Orthorhombic Fe2SSe from first principles

Fe2SSe was built from Mn2SSe (P-4m2; itself made from MnS by substitution) by replacing Mn by Fe.

PBE: plane-wave DFT (VASP), gave the structure
PET-OMat-S: machine-learned potential, relaxed for itself

Computing times, on virtual CPUs of a shared server
Method | k-points | One run
PBE (VASP) | 7×7×7 | 3.3 min on 4 CPUs
PET-OMat-S | n/a | under 1 s on 1 CPU
One run is the wall time to compute the 8-atom cell from scratch, at fixed geometry with those k-points, plus any analysis of its bands, orbitals and charges, which differs between methods.

The relaxed crystal lies within 0.1 Å of the higher symmetry P-4m2. In a test of crystals so near a higher symmetry, about one in twenty had stopped over 1 meV per atom short of its minimum. The density of states is a broadened average over interpolated bands, and can be 20% or more from the value at the Fermi level itself. The formation energy's elemental references include the S8 molecule. Bulk Fe2SSe was computed with one antiparallel order, which can lower its symmetry. At its relaxed geometry under PBE, the parallel order ends about 280 meV per magnetic atom higher, and no other order was tried.

Formation energy (eV/atom): PBE gives −0.196, PET-OMat-S gives −0.175
Volume per atom (Å³): PBE gives 18.89, PET-OMat-S gives 17.87
Density of states within 0.4 eV of E_F (states/eV per atom): PBE gives 1.21

It has no band gap in PBE, and the states at the Fermi level are mainly Fe d.

At 0 K, PET-OMat-S finds it unstable, with imaginary vibration at the zone centre (down to 51i cm⁻¹).

{"space_group": "C222 (No. 21)", "abc_angstrom": [5.386, 5.455, 5.143], "angles": [90, 90, 90], "sites": [["S", "2a", 0, 0, 0], ["Fe", "4k", 0.25, 0.25, 0.2213], ["Se", "2c", 0, 0.5, 0.5]]}